Computed properties of Ba2TeSeO6 (Pm)

The starting structure is that of BaTeO3 (P2_1/m), with half of the Te replaced by Se in one ordered arrangement.

Method
Structure relaxed by PBEsol in the program VASP. Also run on that structure: the hybrid PBE0@PBE (GPAW). Relaxed separately: the machine-learned potential SevenNet-l3i5.

Computing times, on virtual CPUs of a shared server
Method | k-points | One run
PBEsol (VASP) | 6×5×4 | not given
r2SCAN (VASP) | 6×5×4 | not given
PBE0@PBE (GPAW) | 3×3×2 | 3 min on 2 CPUs
SevenNet-l3i5 | n/a | under 1 s on 1 CPU
One run is the wall time to compute the 10-atom cell from scratch, at fixed geometry with those k-points, plus any analysis of its bands, orbitals and charges, which differs between methods.

The PBE0@PBE k-mesh misses a band edge, which was reached by a step of 0.54 eV along the PBEsol bands. Spin-orbit coupling is left out of the properties listed below, though the crystal holds Te. In PBEsol, the conduction edge lies off the points of symmetry and was only roughly located, which at times puts the electron mass 10% or more off.

Structure
Monoclinic, Pm (No. 6), with a = 4.592 Å, b = 5.789 Å, c = 6.911 Å, β = 106.6°
O 2c (0.182, 0.243, 0.330), 2c (0.828, 0.269, 0.680), 1a (0.648, 0, 0.110), 1b (0.321, 1/2, 0.892)
Se 1b (0.934, 1/2, 0.842)
Te 1a (0.074, 0, 0.142)
Ba 1b (0.662, 1/2, 0.302), 1a (0.341, 0, 0.692)

Te has 3 O at 1.88 to 1.90 Å; Se has 3 O at 1.71 to 1.73 Å.

Properties
Property | Method and value
Band gap (eV) | PBEsol gives 3.08, PBE0@PBE gives 5.16
Formation energy (eV/atom) | PBEsol gives −2.014, SevenNet-l3i5 gives −1.931
Volume per atom (Å³) | PBEsol gives 17.60, SevenNet-l3i5 gives 19.00
Bulk modulus (GPa) | SevenNet-l3i5 gives 38
Harmonic-mean electron mass (m_e) | PBEsol gives 1.384

In PBEsol the gap is nearly direct; the valence edge is mainly O p; the conduction edge is mainly O p and Te p.

Stability
At 0 K, SevenNet-l3i5 finds it unstable, with imaginary vibration in a supercell of 80 atoms (down to 29i cm⁻¹).